Relaxed structures: Sc2Te3

Films of Sc2Te3 were cut with (0001) or (10-11) faces. Each has the bulk's composition, and bare surfaces. The in-plane lattice was held at the bulk's, and all atoms relaxed.

The (0001) surface of Sc2Te3 (R-3c), 9.9 Å film, relaxed in PBEsol:
15
Lattice="7.1444 0 0 -3.5722 6.1872 0 0 0 22.7201" pbc="T T F"
Te 2.381 0 7.997
Te -1.191 2.062 7.997
Te 2.381 4.125 7.997
Sc 0 0 9.491
Sc 3.572 2.062 9.491
Sc 0 4.125 9.491
Te 4.763 0 11.36
Te 1.191 2.062 11.36
Te -2.381 4.125 11.36
Sc 0 0 13.229
Sc 3.572 2.062 13.229
Sc 0 4.125 13.229
Te 2.381 0 14.723
Te -1.191 2.062 14.723
Te 2.381 4.125 14.723

The (0001) surface of Sc2Te3 (R-3c), 9.9 Å film, relaxed in r2SCAN:
15
Lattice="7.2696 0 0 -3.6348 6.2956 0 0 0 22.7201" pbc="T T F"
Te 2.423 0 7.979
Te -1.212 2.099 7.979
Te 2.423 4.197 7.979
Sc 0 0 9.457
Sc 3.635 2.099 9.457
Sc 0 4.197 9.457
Te 4.846 0 11.36
Te 1.212 2.099 11.36
Te -2.423 4.197 11.36
Sc 0 0 13.263
Sc 3.635 2.099 13.263
Sc 0 4.197 13.263
Te 2.423 0 14.741
Te -1.212 2.099 14.741
Te 2.423 4.197 14.741

The (10-11) surface of Sc2Te3 (R-3c), 8.9 Å film, relaxed in PBEsol:
15
Lattice="7.1444 0 0 -3.5722 6.9141 0 0 0 20.9691" pbc="T T F"
Te 1.207 5.193 6.342
Te 5.658 2.271 7.295
Sc 3.407 4.042 7.446
Sc 3.831 0.224 8.004
Te -2.352 6.074 8.652
Te 2.5 2.568 9.593
Sc -0.111 1.473 9.695
Te 1.372 6.57 10.485
Sc 3.461 4.753 11.274
Te -1.073 3.657 11.376
Te 1.22 0.151 12.317
Sc 0.259 6.001 12.965
Sc -0.166 2.183 13.523
Te 2.086 3.954 13.674
Te 4.78 1.032 14.627
